Crystal record: Cd2GeO4 (I-42d)

Cd2GeO4 was modelled from Zn2SiO4 (I-42d) by replacing Si by Ge, then replacing Zn by Cd.

Method
Quantum ESPRESSO relaxed the cell in PBEsol, with GBRV 1.5 ultrasoft PBEsol pseudopotentials, cutoffs of 45 Ry for the orbitals and 360 Ry for the density, and Gaussian smearing of 0.02 eV. That geometry also served for the hybrid HSE06 (VASP). A copy was also relaxed with the machine-learned potential MACE-MPA-0 and r2SCAN (VASP).

Computing times, on virtual CPUs of a shared Intel Xeon server
Method | k-points | One run
PBEsol (Quantum ESPRESSO) | 5×5×5 | 3.5 min on 4 CPUs
r2SCAN (VASP) | 5×5×5 | not given
r2SCANh (VASP) | 3×3×3 | not given
HSE06 (VASP) | 3×3×3 | not given
MACE-MPA-0 | n/a | under 1 s on 1 CPU
One run is the wall time to compute the 14-atom cell from scratch, at fixed geometry with those k-points, plus any analysis of its bands, orbitals and charges, which differs between methods.

Structure
{"space_group": "I-42d (No. 122)", "abc_angstrom": [7.646, 7.646, 6.875], "angles": [90, 90, 90], "sites": [["O", "16e", 0.2014, 0.0196, 0.1261], ["Ge", "4a", 0, 0, 0], ["Cd", "8d", 0.25, 0.1951, 0.375]]}

Cd has 4 O at 2.21 Å; Ge has 4 O at 1.77 Å.

Stability
At 0 K, PBEsol finds no imaginary vibration at the zone centre.

Properties
Property | PBEsol | HSE06 | MACE-MPA-0 | r2SCAN
Band gap (eV) | 1.05 | 2.70 | n/a | 1.60
Formation energy (eV/atom) | −1.382 | n/a | −1.496 | n/a
Volume per atom (Å³) | 14.36 | n/a | 15.07 | 14.50
Bulk modulus (GPa) | 78 | n/a | 76 | 84
Harmonic-mean electron mass (m_e) | 0.215 | n/a | n/a | n/a
Harmonic-mean hole mass (m_e) | 1.68 | n/a | n/a | n/a
Shear modulus (GPa) | 17 | n/a | 13 | 17
Debye temperature from elasticity (K) | 236 | n/a | 207 | 234
Highest TO phonon at Γ (cm⁻¹) | 721 | n/a | 688 | 744

In PBEsol the gap is direct; the valence edge is mainly O p; the conduction edge is mainly Cd s and O s.